Relaxed structures from a DFT study of interstitial C in As2Se3 (P21/c)

They can include metastable forms and reference structures, such as a clean host or a free molecule. Learned potentials proposed many of the starting structures, and made any amorphous part.

A periodic cell (As48CSe72, charge +2), relaxed in r2SCAN+rVV10:
121
Lattice="0.1042 9.9959 12.0943 -0.1042 9.9959 -12.0943 -12.9675 9.9959 -0.0064" pbc="T T T"
Se -2.54 11.999 -10.632
Se -6.479 15.904 -10.227
As -11.436 18.038 -9.251
As -3.94 12.991 -8.903
Se -4.515 10.884 -7.896
Se -0.175 10.876 -7.896
Se -3.945 16.621 -7.474
Se -12.823 17.021 -7.52
Se -8.512 17.006 -7.516
Se -2.305 13.75 -7.265
Se -6.685 13.782 -7.216
As -6.05 11.717 -6.186
As -1.682 11.705 -6.166
As -10.327 21.751 -6.179
C -2.85 17.007 -6.017
As -2.796 8.266 -5.905
As -11.424 18.258 -5.929
As -7.121 18.266 -5.947
Se -2.141 6.206 -4.873
Se -10.771 16.201 -4.884
Se -6.388 16.235 -4.89
Se -2.498 15.742 -4.751
Se -4.641 12.918 -4.584
Se -8.931 12.978 -4.585
Se -0.292 12.955 -4.578
Se -8.955 23.01 -4.58
Se -4.306 9.096 -4.176
Se -12.931 19.096 -4.203
Se -8.595 19.1 -4.211
Se -4.198 19.234 -4.099
As -4.884 6.972 -3.187
As -0.559 6.976 -3.22
As -0.796 16.772 -3.158
As -9.205 16.975 -3.22
As -4.866 17.042 -3.205
As -10.324 11.959 -2.862
As -10.344 21.981 -2.852
As -6.036 11.933 -2.837
As -1.697 11.944 -2.835
As -6.044 22.025 -2.845
Se -10.94 14.061 -1.858
Se -6.598 14.068 -1.865
Se -2.299 4.14 -1.823
Se -2.261 14.059 -1.816
Se -10.939 24.084 -1.828
Se -1.961 7.984 -1.478
Se -10.596 17.991 -1.491
Se -6.257 18.024 -1.472
Se -6.253 7.986 -1.421
Se -2.02 17.887 -1.431
Se -0.176 1.176 -1.22
Se -8.757 11.183 -1.187
Se -4.435 11.164 -1.175
Se -0.119 11.167 -1.175
Se -8.772 21.2 -1.186
Se -4.469 21.228 -1.184
As -3.817 3.273 -0.119
As -12.449 13.193 -0.145
As -8.115 13.233 -0.136
As -3.843 13.219 -0.121
As -12.453 23.211 -0.118
As -8.137 23.244 -0.114
As -0.536 6.749 0.071
As -4.878 16.747 0.146
As -9.186 16.753 0.09
As -9.239 26.741 0.132
As -4.85 6.753 0.158
As -0.569 16.679 0.189
Se -8.566 8.805 1.176
Se -12.941 18.796 1.192
Se -8.575 18.807 1.167
Se -4.218 18.806 1.17
Se -12.91 28.775 1.151
Se -4.164 8.782 1.287
Se -11.051 11.957 1.448
Se -6.719 12.002 1.465
Se -2.43 12.038 1.488
Se -11.054 21.986 1.482
Se -6.736 22.006 1.476
Se -2.003 5.857 1.826
Se -10.71 15.892 1.789
Se -6.417 15.925 1.842
Se -2.102 15.894 1.89
Se -10.736 25.907 1.86
As -7.015 8.016 2.849
As -2.5 7.991 2.824
As -11.29 18.002 2.784
As -7.004 18.042 2.851
As -2.668 18.035 2.87
As -12.447 12.983 3.17
As -8.142 13.012 3.181
As -3.841 13.082 3.186
As -12.448 23.031 3.19
As -8.151 23.015 3.193
Se -8.703 10.901 4.204
Se -4.402 10.974 4.22
Se -0.144 10.955 4.231
Se -8.742 20.9 4.193
Se -12.695 16.897 4.478
Se -8.42 17.035 4.581
Se -4.101 17.052 4.585
Se -10.878 13.787 4.835
Se -6.593 13.841 4.849
Se -2.265 13.953 4.805
Se -10.886 23.809 4.866
As -5.934 11.813 5.931
As -1.626 11.955 5.917
As -10.244 21.758 5.919
As -11.386 18.103 6.098
As -7.027 18.261 6.198
As -2.441 8.917 6.251
Se -10.785 16.149 7.274
Se -6.383 16.21 7.25
Se -4.546 13.057 7.525
Se -0.184 13.066 7.537
Se -0.365 8.859 7.682
Se -8.598 19.085 7.885
As -9.147 16.976 8.9
As -1.621 12.042 9.233
Se -6.524 14.128 10.273
Se -10.557 17.964 10.626

A periodic cell (As48CSe72), relaxed in r2SCAN+rVV10:
121
Lattice="0.1042 9.9959 12.0943 -0.1042 9.9959 -12.0943 -12.9675 9.9959 -0.0064" pbc="T T T"
Se -2.519 12.013 -10.592
Se -6.46 15.87 -10.222
As -11.411 18.002 -9.294
As -3.901 13.018 -8.847
Se -4.479 10.886 -7.891
Se -0.157 10.875 -7.89
Se -12.797 16.993 -7.546
Se -8.521 16.981 -7.542
Se -6.683 13.747 -7.2
Se -2.239 13.777 -7.212
As -6.087 11.649 -6.212
As -10.335 21.724 -6.158
As -1.629 11.713 -6.133
As -2.735 8.216 -5.924
As -11.403 18.223 -5.937
As -7.148 18.22 -5.929
Se -2.076 6.17 -4.865
Se -10.763 16.176 -4.867
Se -6.586 16.17 -4.855
C -2.069 16.972 -4.776
Se -2.934 15.419 -4.736
Se -4.71 12.782 -4.557
Se -8.941 12.95 -4.567
Se -8.942 22.952 -4.553
Se -0.228 12.919 -4.536
Se -4.249 9.049 -4.198
Se -12.909 19.077 -4.208
Se -8.649 19.092 -4.2
Se -4.329 19.073 -4.187
As -0.656 17.07 -3.46
As -4.816 6.932 -3.188
As -0.517 6.966 -3.19
As -4.964 16.944 -3.243
As -9.207 16.972 -3.187
As -6.085 11.847 -2.782
As -10.374 11.968 -2.845
As -1.685 11.957 -2.811
As -10.346 21.937 -2.825
As -6.023 21.951 -2.824
Se -2.301 4.102 -1.819
Se -6.622 14.009 -1.846
Se -10.938 14.087 -1.834
Se -10.936 24.058 -1.837
Se -2.289 14.043 -1.741
Se -1.948 17.986 -1.569
Se -6.227 7.947 -1.466
Se -1.922 7.979 -1.46
Se -6.292 17.955 -1.453
Se -10.605 17.984 -1.444
Se -0.155 1.195 -1.171
Se -4.456 11.11 -1.152
Se -8.834 11.157 -1.158
Se -8.772 21.167 -1.153
Se -4.444 21.186 -1.154
Se -0.127 11.164 -1.143
As -3.811 3.248 -0.102
As -3.795 13.15 -0.073
As -12.448 13.231 -0.118
As -8.142 13.203 -0.113
As -12.447 23.218 -0.112
As -8.124 23.22 -0.11
As -0.547 16.741 0.023
As -0.526 6.752 0.147
As -9.21 16.727 0.138
As -4.849 16.72 0.113
As -9.172 26.715 0.114
As -4.838 6.733 0.158
Se -12.866 28.771 1.112
Se -8.511 8.771 1.167
Se -4.222 8.792 1.207
Se -12.827 18.8 1.189
Se -8.512 18.768 1.183
Se -4.197 18.774 1.157
Se -2.406 11.94 1.537
Se -11.044 11.978 1.464
Se -6.745 11.966 1.479
Se -11.051 21.99 1.493
Se -6.724 21.993 1.491
Se -6.348 15.871 1.84
Se -2.045 15.884 1.77
Se -10.706 25.881 1.819
Se -2.033 5.927 1.884
Se -10.713 15.887 1.872
As -6.933 17.983 2.848
As -2.613 17.988 2.813
As -6.965 7.989 2.855
As -2.6 8.067 2.858
As -11.282 18.011 2.873
As -12.431 12.994 3.197
As -8.143 12.986 3.205
As -3.82 13.01 3.215
As -12.464 23.021 3.2
As -8.149 23.004 3.201
Se -8.723 10.871 4.21
Se -4.397 10.904 4.236
Se -0.088 10.921 4.225
Se -8.771 20.884 4.179
Se -8.33 16.968 4.573
Se -4.016 16.988 4.552
Se -12.682 17.059 4.638
Se -3.91 7.079 4.651
Se -10.869 13.777 4.874
Se -6.58 13.782 4.875
Se -2.256 13.835 4.863
Se -10.894 23.802 4.874
As -5.927 11.736 5.936
As -1.595 11.797 5.938
As -10.257 21.747 5.919
As -2.595 8.444 6.193
As -6.927 18.195 6.175
As -11.185 18.272 6.179
Se -6.274 16.145 7.228
Se -10.569 16.189 7.199
Se -4.531 12.969 7.536
Se -0.199 13.033 7.539
Se -8.426 19.06 7.899
Se -12.598 19.204 7.915
As -9.023 16.939 8.89
As -1.605 11.994 9.248
Se -6.508 14.071 10.264
Se -10.457 17.935 10.599

A periodic cell (As48CSe72, charge -2), relaxed in r2SCAN+rVV10:
121
Lattice="0.1042 9.9959 12.0943 -0.1042 9.9959 -12.0943 -12.9675 9.9959 -0.0064" pbc="T T T"
Se -2.513 12.059 -10.626
Se -6.365 15.955 -10.281
As -11.316 18.055 -9.26
As -3.899 13.146 -8.931
Se -0.238 10.918 -7.884
Se -4.497 11.063 -7.882
Se -8.37 17.127 -7.58
Se -12.701 17.042 -7.531
Se -2.311 13.88 -7.252
Se -6.698 13.991 -7.304
As -1.769 11.796 -6.188
As -5.99 11.981 -6.193
As -10.357 21.753 -6.183
As -6.977 18.331 -5.962
As -11.292 18.273 -5.942
As -2.754 8.13 -5.616
Se -1.72 6.062 -4.91
Se -10.58 16.219 -4.933
Se -2.034 16.209 -4.864
Se -6.332 16.274 -4.91
Se -8.967 13.036 -4.596
Se -0.337 12.986 -4.572
Se -4.64 13.246 -4.566
Se -8.976 22.978 -4.563
Se -5.083 9.7 -4.434
Se -8.501 19.164 -4.25
Se -12.75 19.088 -4.188
Se -4.162 19.138 -4.219
C -3.887 8.289 -4.132
As -4.597 6.762 -3.254
As -0.312 6.948 -3.179
As -9.053 17.042 -3.24
As -4.786 17.04 -3.201
As -0.457 16.985 -3.19
As -1.759 11.989 -2.855
As -6.06 12.157 -2.869
As -10.304 11.997 -2.836
As -10.378 21.962 -2.841
As -6.033 21.983 -2.848
Se -2.246 4.051 -1.895
Se -10.984 24.079 -1.852
Se -10.941 14.108 -1.847
Se -2.311 14.108 -1.835
Se -6.597 14.265 -1.764
Se -5.976 7.896 -1.567
Se -1.836 7.93 -1.547
Se -10.489 18.047 -1.548
Se -1.876 17.994 -1.463
Se -6.188 18.069 -1.485
Se -0.097 1.167 -1.165
Se -0.207 11.176 -1.174
Se -8.677 11.282 -1.196
Se -4.528 11.25 -1.217
Se -8.803 21.206 -1.164
Se -4.477 21.2 -1.162
As -3.768 3.275 -0.169
As -12.452 13.235 -0.134
As -8.115 13.341 -0.097
As -3.857 13.276 -0.126
As -12.494 23.225 -0.138
As -8.131 23.272 -0.149
As -4.68 6.743 0.112
As -0.392 6.796 0.111
As -9.117 16.781 0.059
As -9.111 26.777 0.104
As -4.835 16.804 0.153
As -0.516 16.752 0.164
Se -8.416 8.845 1.106
Se -4.042 8.82 1.126
Se -12.71 18.803 1.186
Se -8.52 18.797 1.169
Se -12.813 28.798 1.188
Se -4.195 18.823 1.263
Se -11.06 12.009 1.479
Se -2.462 12.045 1.479
Se -6.742 12.084 1.506
Se -11.071 22.024 1.46
Se -6.73 22.065 1.462
Se -10.691 15.83 1.676
Se -1.907 5.934 1.845
Se -6.386 15.897 1.779
Se -2.038 15.919 1.87
Se -10.588 25.936 1.854
As -6.838 8.091 2.775
As -2.482 8.059 2.822
As -11.056 17.902 2.847
As -7.101 17.897 2.975
As -2.667 17.992 2.969
As -12.48 13.025 3.198
As -8.166 13.105 3.227
As -3.844 13.075 3.213
As -12.489 23.017 3.181
As -8.148 23.082 3.171
Se -4.442 10.95 4.19
Se -0.089 10.892 4.171
Se -8.728 10.954 4.191
Se -8.667 20.963 4.207
Se -8.602 16.818 4.414
Se -3.935 7.072 4.54
Se -12.564 16.978 4.555
Se -4.059 16.963 4.621
Se -10.919 13.813 4.875
Se -2.248 13.807 4.884
Se -6.617 13.874 4.916
Se -10.929 23.807 4.859
As -1.591 11.73 5.899
As -5.938 11.798 5.92
As -10.226 21.76 5.897
As -2.542 8.265 6.165
As -11.151 18.195 6.162
As -6.808 18.511 6.391
Se -6.333 16.355 7.214
Se -10.56 16.17 7.276
Se -0.155 12.882 7.517
Se -4.525 13.002 7.522
Se -12.712 19.078 7.872
Se -8.599 19.223 7.964
As -8.991 17.061 8.911
As -1.568 11.904 9.251
Se -6.516 14.11 10.233
Se -10.461 17.989 10.652

A periodic cell (As48CSe72, charge -1, atomic moments summing to 0.6 μB), relaxed in r2SCAN+rVV10:
121
Lattice="0.1042 9.9959 12.0943 -0.1042 9.9959 -12.0943 -12.9675 9.9959 -0.0064" pbc="T T T"
Se -2.513 12.061 -10.619
Se -6.408 15.965 -10.28
As -11.325 18.068 -9.25
As -3.911 13.143 -8.932
Se -0.238 10.93 -7.878
Se -4.506 11.063 -7.878
Se -8.4 17.129 -7.566
Se -12.701 17.044 -7.517
Se -2.327 13.886 -7.254
Se -6.685 14.001 -7.3
As -1.776 11.81 -6.185
As -6.001 11.985 -6.195
As -10.375 21.775 -6.177
As -11.305 18.284 -5.923
As -7.008 18.33 -5.942
As -2.749 8.072 -5.674
Se -1.731 6.022 -4.899
Se -10.605 16.23 -4.9
Se -2.057 16.21 -4.866
Se -6.368 16.27 -4.895
Se -8.969 13.046 -4.593
Se -0.348 13.006 -4.571
Se -4.643 13.246 -4.566
Se -8.981 22.99 -4.561
Se -5.061 9.711 -4.441
C -4.015 8.212 -4.258
Se -12.793 19.095 -4.183
Se -4.188 19.133 -4.202
Se -8.519 19.166 -4.215
As -4.676 6.704 -3.25
As -0.324 6.948 -3.186
As -9.065 17.04 -3.21
As -4.803 17.026 -3.2
As -0.488 16.983 -3.187
As -1.765 12.011 -2.851
As -6.06 12.178 -2.861
As -10.319 12.013 -2.839
As -10.386 21.975 -2.838
As -6.039 21.962 -2.831
Se -2.254 4.048 -1.886
Se -10.943 14.119 -1.841
Se -2.317 14.124 -1.823
Se -6.614 14.27 -1.758
Se -10.98 24.09 -1.84
Se -6.001 7.902 -1.579
Se -1.861 7.922 -1.539
Se -10.491 18.039 -1.493
Se -1.889 17.995 -1.451
Se -6.183 18.06 -1.462
Se -0.094 1.18 -1.154
Se -0.205 11.198 -1.178
Se -8.706 11.274 -1.193
Se -4.529 11.262 -1.214
Se -8.822 21.204 -1.154
Se -4.477 21.192 -1.148
As -3.776 3.271 -0.159
As -12.454 13.247 -0.127
As -8.132 13.325 -0.095
As -3.852 13.279 -0.113
As -12.499 23.241 -0.13
As -8.146 23.266 -0.136
As -4.72 6.737 0.116
As -0.451 6.777 0.118
As -9.106 16.805 0.118
As -9.129 26.787 0.107
As -4.813 16.808 0.16
As -0.512 16.757 0.166
Se -4.087 8.823 1.117
Se -8.446 8.859 1.107
Se -12.772 18.825 1.159
Se -8.482 18.836 1.204
Se -12.836 28.807 1.203
Se -4.155 18.829 1.263
Se -11.058 12.024 1.483
Se -2.454 12.033 1.477
Se -6.742 12.072 1.496
Se -11.081 22.031 1.468
Se -6.733 22.074 1.475
Se -10.649 15.917 1.795
Se -6.349 15.933 1.841
Se -1.944 5.95 1.861
Se -2.025 15.91 1.883
Se -10.604 25.95 1.858
As -6.877 8.102 2.783
As -2.547 8.076 2.834
As -11.202 18.017 2.843
As -6.974 17.999 2.929
As -2.618 17.996 2.953
As -12.484 13.034 3.198
As -3.838 13.046 3.218
As -8.152 13.082 3.224
As -12.494 23.028 3.192
As -8.145 23.098 3.183
Se -4.429 10.924 4.196
Se -0.086 10.902 4.182
Se -8.75 10.953 4.195
Se -8.673 20.977 4.212
Se -3.98 7.074 4.551
Se -12.635 17.013 4.554
Se -8.402 16.978 4.556
Se -4.02 16.959 4.632
Se -10.925 13.832 4.873
Se -6.586 13.836 4.906
Se -2.25 13.788 4.891
Se -10.934 23.819 4.868
As -1.595 11.718 5.914
As -5.935 11.765 5.927
As -10.229 21.776 5.904
As -2.579 8.271 6.173
As -11.227 18.231 6.17
As -6.928 18.385 6.309
Se -10.621 16.18 7.239
Se -6.356 16.263 7.227
Se -0.158 12.878 7.524
Se -4.529 12.974 7.53
Se -12.755 19.092 7.892
Se -8.617 19.159 7.918
As -9.072 17.025 8.911
As -1.57 11.904 9.26
Se -6.524 14.091 10.248
Se -10.489 18.002 10.65

A periodic cell (As48CSe72, charge +1, atomic moments summing to 0.6 μB), relaxed in r2SCAN+rVV10:
121
Lattice="0.1042 9.9959 12.0943 -0.1042 9.9959 -12.0943 -12.9675 9.9959 -0.0064" pbc="T T T"
Se -2.513 11.982 -10.634
Se -6.465 15.903 -10.244
As -11.41 18.026 -9.277
As -3.898 12.99 -8.896
Se -4.499 10.874 -7.908
Se -0.137 10.852 -7.914
Se -3.985 16.692 -7.519
Se -12.792 17.017 -7.537
Se -8.457 17.005 -7.515
Se -2.287 13.736 -7.249
Se -6.653 13.778 -7.212
As -6.018 11.709 -6.189
As -1.65 11.681 -6.188
As -10.304 21.732 -6.184
C -2.812 17.086 -6.077
As -2.771 8.254 -5.923
As -11.384 18.245 -5.946
As -7.052 18.249 -5.94
Se -2.118 6.198 -4.883
Se -10.728 16.194 -4.894
Se -6.355 16.225 -4.866
Se -2.496 15.804 -4.758
Se -4.609 12.903 -4.582
Se -0.251 12.897 -4.586
Se -8.92 12.971 -4.596
Se -8.937 22.999 -4.585
Se -4.278 9.095 -4.193
Se -12.898 19.085 -4.225
Se -8.553 19.099 -4.222
Se -4.24 19.249 -3.989
As -4.858 6.976 -3.197
As -0.527 6.969 -3.234
As -0.813 16.787 -3.225
As -9.153 16.976 -3.234
As -4.848 17.034 -3.154
As -1.66 11.902 -2.853
As -10.318 11.959 -2.872
As -10.318 21.962 -2.854
As -6.016 11.919 -2.845
As -6.014 22.02 -2.847
Se -2.238 14.027 -1.853
Se -10.928 14.061 -1.863
Se -6.588 14.053 -1.875
Se -2.276 4.141 -1.816
Se -10.919 24.069 -1.84
Se -1.913 7.977 -1.49
Se -10.552 17.992 -1.511
Se -6.228 7.989 -1.437
Se -2.019 17.902 -1.448
Se -6.315 18.012 -1.438
Se -0.165 1.176 -1.233
Se -0.093 11.149 -1.171
Se -8.757 11.18 -1.194
Se -4.431 11.152 -1.171
Se -8.739 21.194 -1.186
Se -4.436 21.242 -1.181
As -12.44 13.192 -0.151
As -3.79 3.281 -0.103
As -8.105 13.23 -0.145
As -3.809 13.218 -0.149
As -12.439 23.204 -0.132
As -8.112 23.244 -0.12
As -4.827 6.747 0.143
As -0.468 6.744 0.052
As -0.566 16.696 0.142
As -9.149 16.758 0.079
As -4.914 16.755 0.143
As -9.202 26.744 0.118
Se -12.885 28.774 1.132
Se -8.537 8.804 1.17
Se -12.858 18.783 1.162
Se -8.571 18.808 1.182
Se -4.238 18.807 1.174
Se -4.121 8.751 1.274
Se -11.037 11.957 1.436
Se -6.707 12.005 1.458
Se -2.413 12.036 1.474
Se -11.041 21.989 1.479
Se -6.712 22.009 1.472
Se -1.942 5.82 1.776
Se -10.667 15.873 1.779
Se -10.703 25.899 1.838
Se -6.421 15.92 1.866
Se -2.088 15.901 1.857
As -2.504 7.894 2.85
As -6.972 8.018 2.84
As -11.249 17.981 2.779
As -2.666 18.035 2.845
As -7.002 18.041 2.863
As -12.433 12.97 3.169
As -8.131 13.011 3.176
As -3.826 13.098 3.163
As -12.443 23.028 3.183
As -8.117 23.019 3.196
Se -8.672 10.895 4.197
Se -4.378 10.988 4.202
Se -0.155 10.957 4.223
Se -8.725 20.902 4.185
Se -12.667 16.869 4.457
Se -8.415 17.034 4.596
Se -4.089 17.052 4.571
Se -10.869 13.771 4.842
Se -6.581 13.844 4.844
Se -2.254 13.978 4.778
Se -10.875 23.807 4.853
As -5.91 11.814 5.917
As -1.635 11.976 5.902
As -10.233 21.757 5.905
As -11.407 18.107 6.077
As -7.016 18.261 6.197
As -2.527 8.949 6.278
Se -6.358 16.212 7.244
Se -10.794 16.164 7.271
Se -4.527 13.061 7.515
Se -0.179 13.077 7.526
Se -0.387 8.882 7.653
Se -8.582 19.087 7.882
As -9.146 16.977 8.887
As -1.616 12.044 9.223
Se -6.5 14.129 10.269
Se -10.531 17.965 10.626

A periodic cell (As24CSe36, charge +2), relaxed in r2SCAN+rVV10:
61
Lattice="0 9.9959 0 0.1042 0 12.0943 12.9675 0 0.0064" pbc="T T T"
As 3.911 6.965 0.053
As 8.042 6.663 0.161
C 0.46 7.228 1.007
Se 8.685 8.752 1.152
Se 4.391 8.922 1.259
Se 0.397 8.992 1.413
Se 10.595 1.935 1.465
Se 6.25 2.022 1.453
Se 1.96 2.084 1.482
Se 1.872 6.222 1.782
Se 10.868 5.815 1.906
Se 6.487 5.872 1.865
As 10.311 8.022 2.777
As 6.017 8 2.883
As 4.875 3.039 3.182
As 9.182 2.972 3.17
As 0.5 3.072 3.192
As 2.046 8.286 3.254
Se 8.597 0.865 4.182
Se 12.964 0.942 4.198
Se 4.248 0.956 4.226
Se 4.554 6.968 4.555
Se 8.987 7.005 4.557
Se 0.399 7.25 4.691
Se 6.461 3.788 4.843
Se 2.062 3.907 4.841
Se 10.738 3.782 4.857
As 7.085 1.734 5.896
As 11.381 1.745 5.91
As 2.721 1.868 5.911
As 6.023 8.224 6.177
As 10.318 8.25 6.21
As 1.757 8.365 6.389
Se 6.608 6.125 7.205
Se 11.021 6.199 7.234
Se 2.362 6.223 7.257
Se 8.498 2.929 7.509
Se 12.757 2.946 7.535
Se 4.149 3.037 7.517
Se 8.723 9.018 7.893
Se 4.588 9.056 7.931
Se 0.162 9.136 8.031
As 3.998 6.903 8.881
As 8.167 6.885 8.893
As 12.562 6.974 8.92
As 11.405 1.83 9.24
As 7.071 1.923 9.217
As 2.743 2.007 9.227
Se 10.737 3.928 10.195
Se 2.121 4.11 10.237
Se 6.537 4.051 10.229
Se 6.737 7.887 10.639
Se 2.59 8.042 10.578
Se 11.191 7.939 10.741
Se 8.607 1.091 10.89
Se 13.002 1.109 10.926
Se 4.299 1.213 10.905
As 0.629 3.188 11.932
As 4.977 3.26 11.932
As 9.269 3.124 11.955
As 12.296 6.207 11.996

A periodic cell (As48CSe72), relaxed in r2SCAN+rVV10:
121
Lattice="0.1042 9.9959 12.0943 -0.1042 9.9959 -12.0943 -12.9675 9.9959 -0.0064" pbc="T T T"
Se -2.548 12.006 -10.605
Se -6.385 15.922 -10.22
As -11.306 18.078 -9.304
As -3.977 13.009 -8.889
Se -4.589 10.899 -7.889
Se -0.248 10.91 -7.899
Se -12.731 17.104 -7.561
Se -8.428 17.059 -7.541
Se -2.413 13.8 -7.214
Se -6.673 13.852 -7.248
As -1.756 11.746 -6.169
As -6.11 11.777 -6.186
As -10.384 21.717 -6.166
As -2.672 8.271 -5.921
As -11.345 18.321 -5.94
As -7.023 18.258 -5.927
Se -1.991 6.222 -4.876
Se -6.404 16.195 -4.876
Se -2.058 16.187 -4.876
Se -10.717 16.258 -4.89
Se -4.681 12.984 -4.584
Se -0.354 12.966 -4.563
Se -9.045 13.205 -4.558
Se -8.974 22.921 -4.564
Se -4.189 9.075 -4.191
Se -12.854 19.148 -4.207
Se -8.513 19.117 -4.193
Se -4.215 19.067 -4.185
As -4.669 6.927 -3.203
As -0.43 7.026 -3.199
As -4.814 16.944 -3.21
As -9.13 17.003 -3.211
As -0.505 16.975 -3.193
As -6.103 12.017 -2.854
As -1.766 11.965 -2.836
As -10.472 12.171 -2.833
As -10.393 21.923 -2.833
As -6.046 21.876 -2.826
Se -2.36 14.086 -1.852
Se -10.986 24.054 -1.874
Se -2.356 4.092 -1.846
Se -6.667 14.124 -1.831
Se -11.016 14.264 -1.758
Se -6.191 7.908 -1.529
Se -1.86 8.014 -1.47
Se -10.501 18.034 -1.462
Se -6.2 17.957 -1.468
Se -1.908 17.978 -1.471
Se -0.113 1.258 -1.18
Se -4.535 11.203 -1.192
Se -0.186 11.19 -1.168
Se -8.89 11.278 -1.207
Se -8.817 21.173 -1.153
Se -4.458 21.151 -1.152
As -8.137 23.243 -0.153
As -3.85 3.229 -0.114
As -3.861 13.24 -0.124
As -12.522 13.311 -0.088
As -8.191 13.286 -0.106
As -12.496 23.249 -0.145
As -4.797 6.741 0.123
As -0.464 6.795 0.135
As -4.799 16.731 0.133
As -9.114 16.784 0.137
As -0.47 16.771 0.113
As -9.052 26.723 0.121
Se -8.433 8.817 1.126
Se -4.169 8.814 1.149
Se -12.775 28.834 1.116
Se -12.783 18.842 1.187
Se -8.439 18.81 1.231
Se -4.182 18.788 1.188
Se -6.799 12.015 1.465
Se -2.455 12.004 1.464
Se -11.107 12.065 1.483
Se -6.774 22.036 1.484
Se -11.085 22.063 1.472
Se -6.305 15.867 1.85
Se -10.627 25.941 1.818
Se -1.964 5.947 1.865
Se -10.631 15.938 1.86
Se -1.943 15.927 1.858
As -6.888 8.061 2.835
As -2.592 8.066 2.833
As -2.567 18.045 2.832
As -6.881 17.964 2.892
As -11.209 18.059 2.852
As -12.513 13.038 3.227
As -8.186 13.007 3.217
As -3.869 12.999 3.196
As -12.525 23.063 3.176
As -8.161 23.121 3.173
Se -8.784 10.883 4.187
Se -4.442 10.87 4.173
Se -0.066 10.943 4.21
Se -8.794 21.039 4.203
Se -3.988 7.039 4.561
Se -8.329 16.91 4.567
Se -3.929 17.008 4.566
Se -12.636 17.054 4.577
Se -10.979 23.955 4.817
Se -10.92 13.784 4.889
Se -6.582 13.752 4.878
Se -2.302 13.785 4.873
As -5.946 11.682 5.915
As -1.621 11.737 5.915
As -10.294 21.938 5.898
As -2.597 8.253 6.177
As -11.259 18.268 6.198
As -6.972 17.948 6.317
Se -5.998 15.935 7.212
Se -10.583 16.18 7.189
Se -4.509 12.834 7.528
Se -0.264 13.007 7.518
C -8.33 18.162 7.71
Se -8.896 19.848 7.743
Se -12.782 19.092 7.905
As -8.917 16.692 8.873
As -1.628 11.977 9.264
Se -6.511 14.026 10.212
Se -10.231 17.913 10.509

A periodic cell (As24CSe36), relaxed in r2SCAN+rVV10:
61
Lattice="0 9.9959 0 0.1042 0 12.0943 12.9675 0 0.0064" pbc="T T T"
As 12.378 6.616 0.198
As 3.761 6.715 0.171
As 8.053 6.787 0.176
Se 0.088 8.711 1.098
Se 4.387 8.8 1.169
Se 8.72 8.847 1.207
Se 1.999 2.041 1.286
Se 6.226 1.998 1.444
Se 10.528 2.094 1.457
Se 2.262 5.91 1.912
Se 6.561 5.934 1.904
Se 10.813 5.899 1.933
As 1.645 8.062 2.846
As 5.949 8.057 2.866
As 10.287 8.057 2.881
As 0.544 3.119 2.976
As 4.851 3.011 3.188
As 9.441 3.067 3.402
Se 12.794 0.86 3.513
Se 4.255 0.877 4.133
Se 8.89 0.98 4.382
Se 4.563 7.031 4.598
Se 0.22 7.084 4.586
Se 8.907 7.086 4.641
Se 2.054 3.752 4.76
Se 6.442 3.777 4.84
Se 11.292 3.948 4.838
As 12.385 0.942 5.807
As 2.693 1.706 5.806
As 7.162 1.76 5.917
C 11.93 2.686 6.073
As 5.952 8.257 6.207
As 1.61 8.209 6.268
As 10.319 8.253 6.297
Se 2.316 6.132 7.207
Se 6.65 6.208 7.231
Se 10.859 6.142 7.285
Se 4.106 2.896 7.406
Se 8.475 3.029 7.53
Se 12.597 3.333 7.74
Se 4.421 9.036 7.939
Se 8.769 9.112 7.98
Se 0.12 8.854 8.095
As 3.873 6.893 8.909
As 8.174 6.984 8.949
As 12.456 6.724 9.002
As 2.727 1.918 9.17
As 7.035 2.015 9.231
As 11.157 2.067 9.285
Se 2.179 4.053 10.129
Se 6.409 4.109 10.223
Se 10.577 4.137 10.356
Se 2.439 7.868 10.632
Se 11.109 7.852 10.691
Se 6.75 7.999 10.659
Se 4.313 1.143 10.835
Se 12.824 1.235 10.852
Se 8.562 1.24 10.956
As 4.899 3.203 11.932
As 0.661 3.253 11.854
As 9.09 3.296 12.089

A periodic cell (As24CSe36, charge -2), relaxed in r2SCAN+rVV10:
61
Lattice="0 9.9959 0 0.1042 0 12.0943 12.9675 0 0.0064" pbc="T T T"
As 3.613 6.776 0.079
As 8.217 6.827 0.123
As 12.405 6.835 0.209
Se 4.407 8.74 1.186
Se 0.165 8.876 1.237
Se 8.663 8.836 1.321
Se 1.966 2.041 1.466
Se 6.3 2.006 1.491
Se 10.619 2.163 1.475
Se 6.511 5.788 1.553
Se 2.177 5.918 1.872
Se 10.885 6.059 1.943
As 6.005 7.798 2.758
As 1.697 8.039 2.916
As 10.421 8.264 3.007
As 4.847 2.989 3.184
As 0.575 3.078 3.19
As 9.239 3.225 3.191
Se 8.696 1.063 4.147
Se 4.26 0.851 4.152
Se 12.903 0.966 4.19
Se 4.578 6.772 4.457
C 9.507 7.82 4.59
Se 8.193 6.501 4.715
Se 0.322 7.053 4.662
Se 2.143 3.798 4.892
Se 6.324 3.761 4.92
Se 10.841 3.947 4.852
As 2.778 1.697 5.888
As 7.129 1.71 5.885
As 11.422 1.862 5.915
As 6.368 7.761 5.862
As 10.471 8.452 6.08
As 1.806 8.252 6.269
Se 10.983 6.324 7.223
Se 2.411 6.219 7.34
Se 4.202 2.861 7.502
Se 8.499 2.967 7.489
Se 12.884 3.001 7.529
Se 6.233 6.094 7.547
Se 8.644 9.036 7.705
Se 4.351 9.315 7.934
Se 0.308 9.128 7.988
As 8.149 6.966 8.833
As 12.531 7.011 8.912
As 3.889 7.269 9.008
As 2.908 1.701 9.216
As 7.137 1.931 9.238
As 11.442 2.006 9.229
Se 2.316 3.953 10.203
Se 6.529 4.055 10.247
Se 10.831 4.146 10.194
Se 6.913 8.054 10.618
Se 11.126 8.05 10.646
Se 2.263 8.074 10.738
Se 4.51 1.104 10.915
Se 8.718 1.218 10.932
Se 12.959 1.23 10.937
As 0.75 3.298 11.901
As 9.325 3.317 11.924
As 4.98 3.207 11.95
